Computed properties of Mn2Pt3Ni2 (Cm)

Mn2Pt3Ni2 was built from Fe2Pt3Ni2 (Cm; itself made from Ni by substitution) by replacing Fe by Mn.

VASP relaxed the cell in r2SCAN, with PBE PAW potentials (Mn_pv, Ni, Pt), a 500 eV cutoff, Gaussian smearing of 0.1 eV. That geometry also served for optPBE-vdW (VASP). A copy was also relaxed with PBEsol (VASP) and the machine-learned potential MACE-MPA-0.

Computing times, on virtual CPUs of a shared Intel Xeon server
Method | k-points | One run
r2SCAN (VASP) | 14×14×5 | not given
PBEsol (VASP) | 14×14×5 | not given
optPBE-vdW (VASP) | 14×14×5 | not given
MACE-MPA-0 | n/a | under 1 s on 1 CPU
PBEsol+DMFT (w2dynamics) | 14×14×4 | 13 min on 16 CPUs
One run is the wall time to compute the 7-atom cell from scratch, at fixed geometry with those k-points, plus any analysis of its bands, orbitals and charges, which differs between methods. DMFT's k-points and times are for primitive cells, which can have fewer atoms, and one run covers its bands and all the iterations of its loop.

r2SCAN tends to overstate a metal's moments. The formation energy's elemental references include antiferromagnetic fcc Mn. optPBE-vdW is a nonlocal van der Waals functional whose exchange was fitted to molecular dimers. The density of states is a broadened average over interpolated bands, and can be 20% or more from the value at the Fermi level itself. The spins were started parallel, and another order may lie lower.

Formation energy (eV/atom): r2SCAN gives −0.296, PBEsol gives −0.087, MACE-MPA-0 gives −0.173
Spin moment per atom (μB): r2SCAN gives 1.49, PBEsol gives 1.19, optPBE-vdW gives 1.33
Volume per atom (Å³): r2SCAN gives 13.94, PBEsol gives 13.24, MACE-MPA-0 gives 14.06
Bulk modulus (GPa): MACE-MPA-0 gives 179
Density of states at E_F (states/eV per atom): r2SCAN gives 0.70, PBEsol gives 1.35, optPBE-vdW gives 1.23

It has no band gap in r2SCAN, and the states at the Fermi level are mainly Ni d and Pt d. Dynamical mean-field theory (PBEsol+DMFT in w2dynamics; U = 6 eV and J = 0.76 eV on Mn d; U = 8.5 eV and J = 0.93 eV on Ni d) describes the paramagnet at 600 K. Such results depend on U and J. The paramagnet is a bad metal, in which d electrons of Mn scatter too strongly to form quasiparticles, so it has no mass enhancement. It has unscreened d moments of up to 3.9 μB.

At 0 K, MACE-MPA-0 finds no imaginary vibration in a supercell of 56 atoms.

The crystal is monoclinic (Cm). Its primitive cell in extended XYZ format, in Å:
7
Lattice="-0.3252 4.3638 -1.3901 -0.3252 4.3638 1.3901 8.0364 0.0617 0" pbc="T T T"
Mn 0.058 0.018 0
Mn 5.255 3.791 0
Ni 4.486 1.337 0
Ni 2.914 7.47 0
Pt 2.163 4.977 0
Pt 6.295 6.278 0
Pt 0.986 2.498 0